Relaxed structures: SrSn2Te3

In SrSn2Te3, one Te atom in 15 (site 1 of 2) was replaced by P, S or Sb. All runs used one cell of 30 atoms, in which the atoms and the lattice relaxed.

SrSn2Te3 (C2/m), relaxed in r2SCAN (our DFT code):
{"group": "C2/m", "cell": {"a": 7.945, "b": 13.871, "c": 4.596, "beta": 125.24}, "sites": [["Sn", "4g", 0, 0.3345, 0], ["Sr", "2a", 0, 0, 0], ["Te", "2d", 0, 0.5, 0.5], ["Te", "4h", 0, 0.1739, 0.5]]}

SrSn2Te3 (C2/m), relaxed in PBEsol (our DFT code):
{"group": "C2/m", "cell": {"a": 7.831, "b": 13.694, "c": 4.531, "beta": 125.19}, "sites": [["Sn", "4g", 0, 0.335, 0], ["Sr", "2a", 0, 0, 0], ["Te", "2d", 0, 0.5, 0.5], ["Te", "4h", 0, 0.1739, 0.5]]}

SrSn2Te3 (started in C2/m), relaxed in HSE06 (our DFT code):
{"group": "Immm", "cell": {"a": 4.585, "b": 6.471, "c": 13.835}, "sites": [["Sn", "4i", 0, 0, 0.3345], ["Sr", "2a", 0, 0, 0], ["Te", "2d", 0, 0.5, 0], ["Te", "4j", 0, 0.5, 0.3256]]}

SrSn2Te3 (started in C2/m), relaxed in HISS (our DFT code):
{"group": "Immm", "cell": {"a": 4.58, "b": 6.463, "c": 13.823}, "sites": [["Sn", "4i", 0, 0, 0.3343], ["Sr", "2a", 0, 0, 0], ["Te", "2d", 0, 0.5, 0], ["Te", "4j", 0, 0.5, 0.3255]]}

SrSn2Te3 (C2/m), relaxed in optB88-vdW (CP2K):
{"group": "C2/m", "cell": {"a": 8.027, "b": 13.979, "c": 4.649, "beta": 125.28}, "sites": [["Sn", "4g", 0, 0.3346, 0], ["Sr", "2a", 0, 0, 0], ["Te", "2d", 0, 0.5, 0.5], ["Te", "4h", 0, 0.1698, 0.5]]}

P substituting for Te (site 1 of 2) in SrSn2Te3 (C2/m), 1 in 15, relaxed in r2SCAN (our DFT code):
{"group": "C2/m", "cell": {"a": 15.116, "b": 13.792, "c": 11.182, "beta": 119.9}, "sites": [["P", "2d", 0, 0.5, 0.5], ["Sn", "4g", 0, 0.1588, 0], ["Sn", "8j", 0.0909, 0.3544, 0.4148], ["Sn", "8j", 0.203, 0.1709, 0.7999], ["Sr", "2b", 0, 0.5, 0], ["Sr", "4i", 0.0984, 0, 0.3964], ["Sr", "4i", 0.1929, 0.5, 0.7875], ["Te", "4h", 0, 0.175, 0.5], ["Te", "4i", 0.1024, 0, 0.9055], ["Te", "4i", 0.1985, 0.5, 0.3036], ["Te", "8j", 0.0998, 0.3259, 0.8981], ["Te", "8j", 0.2005, 0.1746, 0.3006]]}

P substituting for Te (site 1 of 2) in SrSn2Te3 (C2/m), 1 in 15, relaxed in PBEsol (our DFT code):
{"group": "C2/m", "cell": {"a": 14.889, "b": 13.614, "c": 11.002, "beta": 119.76}, "sites": [["P", "2d", 0, 0.5, 0.5], ["Sn", "4g", 0, 0.1622, 0], ["Sn", "8j", 0.0915, 0.3526, 0.4133], ["Sn", "8j", 0.2027, 0.1673, 0.8005], ["Sr", "2b", 0, 0.5, 0], ["Sr", "4i", 0.0978, 0, 0.3952], ["Sr", "4i", 0.1929, 0.5, 0.7844], ["Te", "4h", 0, 0.1749, 0.5], ["Te", "4i", 0.1045, 0, 0.9061], ["Te", "4i", 0.2002, 0.5, 0.3027], ["Te", "8j", 0.0995, 0.3263, 0.8981], ["Te", "8j", 0.1989, 0.1765, 0.3019]]}

P substituting for Te (site 1 of 2) in SrSn2Te3 (C2/m), 1 in 15, relaxed in HSE06 (our DFT code):
{"group": "C2/m", "cell": {"a": 15.102, "b": 13.74, "c": 11.144, "beta": 120.02}, "sites": [["P", "2d", 0, 0.5, 0.5], ["Sn", "4g", 0, 0.1598, 0], ["Sn", "8j", 0.0909, 0.3537, 0.4146], ["Sn", "8j", 0.2031, 0.1691, 0.8003], ["Sr", "2b", 0, 0.5, 0], ["Sr", "4i", 0.0988, 0, 0.3963], ["Sr", "4i", 0.1933, 0.5, 0.7873], ["Te", "4h", 0, 0.1753, 0.5], ["Te", "4i", 0.1024, 0, 0.9052], ["Te", "4i", 0.1988, 0.5, 0.303], ["Te", "8j", 0.0998, 0.3253, 0.8981], ["Te", "8j", 0.2003, 0.176, 0.3009]]}

P substituting for Te (site 1 of 2) in SrSn2Te3 (C2/m), 1 in 15, relaxed in optB88-vdW (CP2K):
{"group": "C2/m", "cell": {"a": 15.286, "b": 13.927, "c": 11.295, "beta": 119.88}, "sites": [["P", "2d", 0, 0.5, 0.5], ["Sn", "4g", 0, 0.1603, 0], ["Sn", "8j", 0.091, 0.3529, 0.4131], ["Sn", "8j", 0.2028, 0.1692, 0.8], ["Sr", "2b", 0, 0.5, 0], ["Sr", "4i", 0.0986, 0, 0.3964], ["Sr", "4i", 0.1932, 0.5, 0.7859], ["Te", "4h", 0, 0.1705, 0.5], ["Te", "4i", 0.1027, 0, 0.9045], ["Te", "4i", 0.1994, 0.5, 0.3023], ["Te", "8j", 0.0997, 0.3299, 0.8984], ["Te", "8j", 0.1999, 0.1721, 0.3015]]}

S substituting for Te (site 1 of 2) in SrSn2Te3 (C2/m), 1 in 15, relaxed in r2SCAN (our DFT code) (doubtful: the cells may differ in a second way, such as a distortion that only some of them made, so their differences needn't come from the stated change):
30
Lattice="-6.9817 3.298 -6.8826 6.9817 -3.298 -6.8826 -9.2224 -6.4108 0" pbc="T T T"
Sn -2.192 -3.313 -11.542
Te -6.965 -6.314 -11.369
Sn -6.779 -3.295 -11.39
Te -2.368 0.14 -11.382
Te -4.686 -3.079 -9.263
Te -9.282 -3.047 -9.279
Te -0.033 -3.135 -9.249
Sn 0.074 -0.106 -9.172
Sn -4.548 -0.016 -9.134
Sn -4.477 -6.535 -8.962
Sr -2.293 -9.439 -6.871
S -2.729 -6.493 -6.871
Te -6.98 -6.411 -6.871
Sr -2.336 -3.499 -6.871
Sr 2.287 -3.27 -6.871
Sr -11.599 -3.224 -6.871
Sr -7.011 -3.107 -6.871
Te -2.411 -0.13 -6.871
Te -11.6 0.041 -6.871
Te -7.003 0.174 -6.871
Sn -4.477 -6.535 -4.781
Sn 0.074 -0.106 -4.571
Sn -4.548 -0.016 -4.608
Te -4.686 -3.079 -4.48
Te -0.033 -3.135 -4.494
Te -9.282 -3.047 -4.464
Te -6.965 -6.314 -2.374
Sn -6.779 -3.295 -2.353
Te -2.368 0.14 -2.361
Sn -2.192 -3.313 -2.201

S substituting for Te (site 1 of 2) in SrSn2Te3 (C2/m), 1 in 15, relaxed in PBEsol (our DFT code):
30
Lattice="-6.7876 3.1685 -6.8056 6.7876 -3.1685 -6.8056 -9.0619 -6.3621 0" pbc="T T T"
Sn -2.239 -3.173 -11.4
Sn -6.756 -3.208 -11.302
Te -2.282 0.023 -11.254
Te -6.804 -6.341 -11.214
Te -9.081 -3.161 -9.167
Te -4.585 -3.152 -9.186
Te -0.045 -3.162 -9.152
Sn 0.013 -0.022 -9.058
Sn -4.504 0.02 -9.034
Sn -4.444 -6.369 -8.884
Sr -2.268 -9.254 -6.794
Te -6.845 -6.321 -6.794
S -2.583 -6.348 -6.794
Sr -2.305 -3.442 -6.794
Sr -11.345 -3.275 -6.794
Sr 2.227 -3.175 -6.794
Sr -6.837 -3.092 -6.794
Te -2.313 -0.151 -6.794
Te -11.33 -0.054 -6.794
Te -6.796 0.14 -6.794
Sn -4.444 -6.369 -4.705
Sn -4.504 0.02 -4.555
Sn 0.013 -0.022 -4.531
Te -9.081 -3.161 -4.422
Te -4.585 -3.152 -4.403
Te -0.045 -3.162 -4.437
Te -6.804 -6.341 -2.375
Sn -6.756 -3.208 -2.287
Te -2.282 0.023 -2.335
Sn -2.239 -3.173 -2.189

S substituting for Te (site 1 of 2) in SrSn2Te3 (C2/m), 1 in 15, relaxed in HSE06 (our DFT code) (doubtful: the cells may differ in a second way, such as a distortion that only some of them made, so their differences needn't come from the stated change):
30
Lattice="-6.9444 3.2698 -6.8724 6.9444 -3.2698 -6.8724 -9.1953 -6.4031 0" pbc="T T T"
Sn -2.215 -3.292 -11.534
Sn -6.776 -3.29 -11.351
Te -2.346 0.13 -11.355
Te -6.939 -6.313 -11.342
Te -9.23 -3.056 -9.271
Te -4.657 -3.077 -9.259
Te -0.025 -3.127 -9.245
Sn 0.044 -0.1 -9.161
Sn -4.556 -0.008 -9.123
Sn -4.493 -6.507 -8.942
Sr -2.29 -9.401 -6.861
S -2.733 -6.468 -6.861
Te -6.953 -6.406 -6.861
Sr -2.315 -3.496 -6.861
Sr 2.284 -3.258 -6.861
Sr -11.543 -3.246 -6.861
Sr -6.969 -3.111 -6.861
Te -2.389 -0.144 -6.861
Te -11.537 0.005 -6.861
Te -6.961 0.159 -6.861
Sn -4.493 -6.507 -4.781
Sn 0.044 -0.1 -4.561
Sn -4.556 -0.008 -4.599
Te -9.23 -3.056 -4.452
Te -4.657 -3.077 -4.463
Te -0.025 -3.127 -4.477
Te -6.939 -6.313 -2.38
Sn -6.776 -3.29 -2.371
Te -2.346 0.13 -2.367
Sn -2.215 -3.292 -2.189

S substituting for Te (site 1 of 2) in SrSn2Te3 (C2/m), 1 in 15, relaxed in HISS (our DFT code) (doubtful: the cells may differ in a second way, such as a distortion that only some of them made, so their differences needn't come from the stated change):
30
Lattice="-6.9908 3.3173 -6.8512 6.9908 -3.3173 -6.8512 -9.1962 -6.3675 0" pbc="T T T"
Sn -2.168 -3.314 -11.494
Te -6.948 -6.249 -11.31
Sn -6.751 -3.276 -11.343
Te -2.371 0.179 -11.323
Te -0.025 -3.098 -9.21
Te -9.264 -2.976 -9.244
Te -4.681 -3.025 -9.229
Sn 0.09 -0.119 -9.127
Sn -4.538 -0.018 -9.089
Sn -4.451 -6.526 -8.916
Sr -2.263 -9.425 -6.84
S -2.733 -6.493 -6.84
Te -6.956 -6.395 -6.84
Sr -2.324 -3.502 -6.84
Sr 2.296 -3.29 -6.84
Sr -11.58 -3.193 -6.84
Sr -7 -3.091 -6.84
Te -2.427 -0.14 -6.84
Te -11.598 0.06 -6.84
Te -7.013 0.182 -6.84
Sn -4.451 -6.526 -4.764
Sn 0.09 -0.119 -4.553
Sn -4.538 -0.018 -4.591
Te -0.025 -3.098 -4.469
Te -4.681 -3.025 -4.451
Te -9.264 -2.976 -4.436
Te -6.948 -6.249 -2.369
Te -2.371 0.179 -2.356
Sn -6.751 -3.276 -2.337
Sn -2.168 -3.314 -2.186

S substituting for Te (site 1 of 2) in SrSn2Te3 (C2/m), 1 in 15, relaxed in optB88-vdW (CP2K) (doubtful: the cells may differ in a second way, such as a distortion that only some of them made, so their differences needn't come from the stated change):
30
Lattice="-7.0455 3.3399 -6.9405 7.0455 -3.3399 -6.9405 -9.2883 -6.4531 0" pbc="T T T"
Sn -2.202 -3.342 -11.615
Te -7.006 -6.375 -11.503
Sn -6.87 -3.307 -11.543
Te -2.392 0.128 -11.538
Te -0.051 -3.191 -9.267
Te -9.387 -3.084 -9.287
Te -4.74 -3.124 -9.298
Sn 0.089 -0.11 -9.232
Sn -4.576 -0.033 -9.209
Sn -4.455 -6.591 -9.073
Sr -2.278 -9.518 -6.929
Te 2.346 -6.574 -6.929
S -2.592 -6.533 -6.929
Te -7.028 -6.426 -6.929
Sr -2.373 -3.498 -6.929
Sr 2.31 -3.264 -6.929
Sr -11.713 -3.193 -6.929
Sr -7.063 -3.102 -6.929
Te -2.425 -0.086 -6.929
Te -7.063 0.202 -6.929
Sn -4.455 -6.591 -4.786
Te -0.051 -3.191 -4.591
Te -9.387 -3.084 -4.571
Te -4.74 -3.124 -4.561
Sn 0.089 -0.11 -4.626
Sn -4.576 -0.033 -4.649
Te -7.006 -6.375 -2.355
Sn -6.87 -3.307 -2.315
Te -2.392 0.128 -2.32
Sn -2.202 -3.342 -2.243

Sb substituting for Te (site 1 of 2) in SrSn2Te3 (C2/m), 1 in 15, relaxed in r2SCAN (our DFT code) (doubtful: the cells may differ in a second way, such as a distortion that only some of them made, so their differences needn't come from the stated change):
30
Lattice="-6.8608 3.2884 -6.9205 6.8608 -3.2884 -6.9205 -9.1554 -6.5945 0" pbc="T T T"
Sn -6.98 -3.136 -11.663
Sn -2.324 -3.166 -11.547
Te -6.86 -6.744 -11.43
Te -2.282 -0.16 -11.431
Te -9.149 -3.448 -9.344
Te -4.582 -3.43 -9.326
Te -0.005 -3.436 -9.326
Sn -9.158 -6.458 -9.237
Sn -4.585 0.138 -9.184
Sn -4.52 -6.395 -9.101
Te -6.848 -6.584 -6.921
Sb -2.293 -6.628 -6.921
Te 2.261 -6.558 -6.921
Sr -11.442 -3.294 -6.921
Sr -6.867 -3.321 -6.921
Sr -2.289 -3.286 -6.921
Sr 2.294 -3.29 -6.921
Te -6.873 -0.029 -6.921
Te -2.294 0.025 -6.921
Sr -6.853 3.217 -6.921
Sn -4.52 -6.395 -4.741
Sn -4.585 0.138 -4.659
Sn -9.158 -6.458 -4.605
Te -9.149 -3.448 -4.498
Te -4.582 -3.43 -4.516
Te -0.005 -3.436 -4.517
Te -6.86 -6.744 -2.412
Te -2.282 -0.16 -2.411
Sn -2.324 -3.166 -2.295
Sn -6.98 -3.136 -2.179

Sb substituting for Te (site 1 of 2) in SrSn2Te3 (C2/m), 1 in 15, relaxed in PBEsol (our DFT code):
30
Lattice="-6.7368 3.185 -6.8432 6.7368 -3.185 -6.8432 -9.0199 -6.4498 0" pbc="T T T"
Sn -6.839 -3.181 -11.506
Sn -2.277 -3.16 -11.414
Te -6.763 -6.491 -11.3
Te -2.251 -0.058 -11.308
Te -9.014 -3.297 -9.235
Te -4.528 -3.279 -9.231
Te -0.017 -3.273 -9.223
Sn -9.019 -6.395 -9.123
Sn -4.503 0.046 -9.108
Sn -4.463 -6.342 -9.027
Sb -2.276 -6.45 -6.844
Te -6.769 -6.45 -6.844
Te 2.209 -6.396 -6.844
Sr -6.766 -3.258 -6.844
Sr -11.263 -3.241 -6.844
Sr -2.271 -3.201 -6.844
Sr 2.236 -3.205 -6.844
Te -6.761 -0.052 -6.844
Te -2.253 0.01 -6.844
Sr -6.734 3.129 -6.844
Sn -4.463 -6.342 -4.661
Sn -9.019 -6.395 -4.565
Sn -4.503 0.046 -4.579
Te -9.014 -3.297 -4.452
Te -4.528 -3.279 -4.457
Te -0.017 -3.273 -4.464
Te -6.763 -6.491 -2.388
Te -2.251 -0.058 -2.38
Sn -2.277 -3.16 -2.273
Sn -6.839 -3.181 -2.181

Sb substituting for Te (site 1 of 2) in SrSn2Te3 (C2/m), 1 in 15, relaxed in HSE06 (our DFT code) (doubtful: the cells may differ in a second way, such as a distortion that only some of them made, so their differences needn't come from the stated change):
30
Lattice="-6.8252 3.2665 -6.932 6.8252 -3.2665 -6.932 -9.1014 -6.5371 0" pbc="T T T"
Sn -6.924 -3.138 -11.696
Sn -2.293 -3.163 -11.548
Te -6.829 -6.67 -11.443
Te -2.279 -0.151 -11.433
Te -0.009 -3.4 -9.353
Sn -9.094 -6.414 -9.255
Te -9.106 -3.407 -9.35
Te -4.563 -3.389 -9.349
Sn -4.552 0.126 -9.185
Sn -4.469 -6.359 -9.102
Sb -2.274 -6.56 -6.933
Te -6.791 -6.525 -6.933
Te 2.23 -6.497 -6.933
Sr -11.39 -3.253 -6.933
Sr -6.832 -3.282 -6.933
Sr -2.285 -3.251 -6.933
Sr 2.275 -3.256 -6.933
Te -6.846 -0.018 -6.933
Te -2.281 0.038 -6.933
Sr -6.828 3.21 -6.933
Sn -4.469 -6.359 -4.764
Sn -4.552 0.126 -4.681
Sn -9.094 -6.414 -4.611
Te -9.106 -3.407 -4.515
Te -4.563 -3.389 -4.516
Te -0.009 -3.4 -4.512
Te -6.829 -6.67 -2.422
Te -2.279 -0.151 -2.433
Sn -2.293 -3.163 -2.318
Sn -6.924 -3.138 -2.169

Sb substituting for Te (site 1 of 2) in SrSn2Te3 (C2/m), 1 in 15, relaxed in optB88-vdW (CP2K) (doubtful: the cells may differ in a second way, such as a distortion that only some of them made, so their differences needn't come from the stated change):
30
Lattice="-6.947 3.3182 -6.9906 6.947 -3.3182 -6.9906 -9.2566 -6.6253 0" pbc="T T T"
Sn -7.048 -3.139 -11.753
Sn -2.36 -3.173 -11.666
Te -6.934 -6.737 -11.607
Te -2.309 -0.119 -11.607
Te -9.25 -3.418 -9.363
Te -4.622 -3.422 -9.361
Te 0.01 -3.414 -9.363
Sn -9.271 -6.474 -9.318
Sn -4.655 0.158 -9.294
Sn -4.587 -6.449 -9.218
Te -6.93 -6.662 -6.991
Sb -2.307 -6.72 -6.991
Sr -6.935 -3.374 -6.991
Sr 2.328 -3.354 -6.991
Sr -11.574 -3.343 -6.991
Sr -2.305 -3.348 -6.991
Te -6.947 -0.061 -6.991
Te -11.587 -0.009 -6.991
Te -2.318 -0.02 -6.991
Sr -6.938 3.208 -6.991
Sn -4.587 -6.449 -4.764
Sn -9.271 -6.474 -4.664
Sn -4.655 0.158 -4.688
Te -9.25 -3.418 -4.619
Te -4.622 -3.422 -4.621
Te 0.01 -3.414 -4.62
Te -6.934 -6.737 -2.375
Te -2.309 -0.119 -2.376
Sn -2.36 -3.173 -2.317
Sn -7.048 -3.139 -2.23
